Relaxed structures: In2Al3P2As3

One point defect at a time was put into In2Al3P2As3: In-on-As antisite (site 1 of 3); P-on-As antisite (site 2 of 3). The perfect cell has 30 atoms. Its lattice was held, and the atoms relaxed.

A neutral In-on-As antisite (site 1 of 3) in In2Al3P2As3 (R3m), 30-atom cell, relaxed in PBEsol (VASP):
30
Lattice="0 -7.0515 0 -6.1068 3.5258 0 2.0356 -1.1752 -16.6222" pbc="T T T"
In 0.002 -4.735 -16.495
In -2.005 -1.16 -16.495
In 1.996 -1.152 -16.501
As 0.005 -4.681 -13.9
As -2.05 -1.189 -13.9
As -4.056 2.342 -13.904
Al -4.081 -2.359 -13.151
Al 0.002 -2.337 -13.151
Al -2.023 1.168 -13.173
P -4.075 -2.354 -10.817
P 0.001 -2.345 -10.817
P -2.03 1.172 -10.845
In -2.034 -3.536 -9.964
In -4.061 0.004 -9.964
In -0.008 0.005 -9.946
As -2.036 -3.555 -7.362
As -4.046 0.015 -7.362
As -0.027 0.015 -7.348
Al 0.035 -4.678 -6.606
Al -2.038 -1.217 -6.606
Al -4.105 2.37 -6.608
P 0.042 -4.676 -4.256
P -2.036 -1.224 -4.256
P -4.114 2.375 -4.258
Al -2.037 1.176 -3.823
Al -4.071 -2.351 -3.494
Al 0 -2.35 -3.494
In -2.043 1.179 -1.309
As -4.07 -2.352 -0.996
As 0.002 -2.351 -0.996

A neutral P-on-As antisite (site 2 of 3) in In2Al3P2As3 (R3m), 30-atom cell, relaxed in PBEsol (VASP):
30
Lattice="0 -7.0515 0 -6.1068 3.5258 0 2.0356 -1.1752 -16.6222" pbc="T T T"
As -4.071 -4.696 -13.998
As -0.004 -4.703 -13.998
As -2.032 -1.178 -14.007
Al 0.005 -2.353 -13.213
Al -4.07 -2.343 -13.214
Al -2.042 1.17 -13.214
P 0.01 -2.356 -10.852
P -4.07 -2.339 -10.852
P -2.045 1.169 -10.852
In -2.035 -3.526 -9.959
In 0.001 0 -9.959
In -4.071 0 -9.904
As -2.036 -3.526 -7.331
P -4.071 0 -7.333
As 0 0 -7.331
Al 0.05 -4.671 -6.57
Al -2.086 -1.146 -6.571
Al -4.072 2.292 -6.57
P 0.007 -4.697 -4.191
P -2.042 -1.171 -4.191
P -4.072 2.342 -4.191
Al -2.034 -5.875 -3.492
Al -4.071 -2.353 -3.492
Al -0.002 -2.349 -3.489
As -2.032 -5.874 -1.044
As -4.071 -2.355 -1.044
As -0.004 -2.348 -1.04
In 0 -7.05 -0.005
In -2.037 -3.527 -0.005
In -4.07 -0.001 -0.018
